Relaxed structures: V3MoO6

Biaxial strain was applied to V3MoO6 in the (0001) plane. Positive strain is tensile. The atoms and the rest of the lattice relaxed, so that the only stress is the imposed one.

V3MoO6 (R3), +0.8% biaxial strain in the (0001) plane, spin-polarized, relaxed in r2SCAN (VASP) (doubtful):
{"group": "R3", "cell": {"a": 5.014, "c": 14.256}, "sites": [["Mo", "3a", 0, 0, 0.1565], ["O", "9b", 0.0003, 0.6758, 0.2523], ["O", "9b", 0.0313, 0.3522, 0.4146], ["V", "3a", 0, 0, 0.3441], ["V", "3a", 0, 0, 0.6542], ["V", "3a", 0, 0, 0.8445]]}

V3MoO6 (R3), +0.8% biaxial strain in the (0001) plane, spin-polarized, relaxed in PBEsol (VASP):
{"group": "R3", "cell": {"a": 4.794, "c": 14.697}, "sites": [["Mo", "3a", 0, 0, 0.1612], ["O", "9b", 0.0032, 0.6668, 0.2525], ["O", "9b", 0.0152, 0.339, 0.4142], ["V", "3a", 0, 0, 0.3378], ["V", "3a", 0, 0, 0.6609], ["V", "3a", 0, 0, 0.8401]]}

V3MoO6 (R3), +1.6% biaxial strain in the (0001) plane, spin-polarized, relaxed in r2SCAN (VASP) (doubtful):
{"group": "R3", "cell": {"a": 5.054, "c": 14.138}, "sites": [["Mo", "3a", 0, 0, 0.1558], ["O", "9b", 0.0002, 0.6768, 0.2521], ["O", "9b", 0.0328, 0.3535, 0.4147], ["V", "3a", 0, 0, 0.345], ["V", "3a", 0, 0, 0.6533], ["V", "3a", 0, 0, 0.8452]]}

V3MoO6 (R3), +1.6% biaxial strain in the (0001) plane, spin-polarized, relaxed in PBEsol (VASP):
{"group": "R3", "cell": {"a": 4.832, "c": 14.575}, "sites": [["Mo", "3a", 0, 0, 0.1609], ["O", "9b", 0.0034, 0.667, 0.2525], ["O", "9b", 0.0159, 0.3397, 0.4142], ["V", "3a", 0, 0, 0.3381], ["V", "3a", 0, 0, 0.6604], ["V", "3a", 0, 0, 0.8405]]}

V3MoO6 (R3), +2.4% biaxial strain in the (0001) plane, spin-polarized, relaxed in PBEsol (VASP) (doubtful):
{"group": "R3", "cell": {"a": 4.87, "c": 14.449}, "sites": [["Mo", "3a", 0, 0, 0.8393], ["O", "9b", 0.0005, 0.6702, 0.4143], ["O", "9b", 0.0072, 0.3499, 0.919], ["V", "3a", 0, 0, 0.1591], ["V", "3a", 0, 0, 0.34], ["V", "3a", 0, 0, 0.6616]]}

V3MoO6 (R3), +2.4% biaxial strain in the (0001) plane, other dimensions held, spin-polarized, relaxed in PBEsol (VASP) (doubtful):
{"group": "R3", "cell": {"a": 4.87, "c": 14.816}, "sites": [["Mo", "3a", 0, 0, 0.8391], ["O", "9b", 0.0003, 0.6626, 0.0808], ["O", "9b", 0.0082, 0.3244, 0.2526], ["V", "3a", 0, 0, 0.1595], ["V", "3a", 0, 0, 0.3397], ["V", "3a", 0, 0, 0.6616]]}
